Relaxed structures: NbWS4

In a sheet of NbWS4, every W atom was replaced by Mo, Sn or Re. Each began in the structure of NbWS4, and the atoms and the in-plane lattice relaxed within its symmetry.

A sheet of NbReS4, relaxed in PBEsol (Quantum ESPRESSO):
6
Lattice="5.4853 0 0 0 3.1649 0 0 0 16.1299" pbc="T T F"
S 3.615 0 6.519
S 0.962 1.582 6.47
Nb 0.004 0 8.065
Re 2.725 1.582 8.065
S 3.615 0 9.611
S 0.962 1.582 9.66
